Relaxed structures: Ru2CoNi

Biaxial strain was applied to Ru2CoNi in the (11-20) plane. Positive strain is tensile. The atoms and the rest of the lattice relaxed, so that the only stress is the imposed one.

Ru2CoNi (R-3m), -2.4% biaxial strain in the (11-20) plane, spin-polarized, relaxed in PBEsol (VASP):
{"group": "C2/m", "cell": {"a": 4.369, "b": 2.629, "c": 8.21, "beta": 100.22}, "sites": [["Co", "2a", 0, 0, 0], ["Ni", "2d", 0, 0.5, 0.5], ["Ru", "4i", 0.2488, 0.5, 0.2475]]}

Ru2CoNi (R-3m), -1.2% biaxial strain in the (11-20) plane, spin-polarized, relaxed in PBEsol (VASP):
{"group": "C2/m", "cell": {"a": 4.422, "b": 2.605, "c": 8.311, "beta": 100.22}, "sites": [["Co", "2a", 0, 0, 0], ["Ni", "2d", 0, 0.5, 0.5], ["Ru", "4i", 0.2489, 0.5, 0.2472]]}
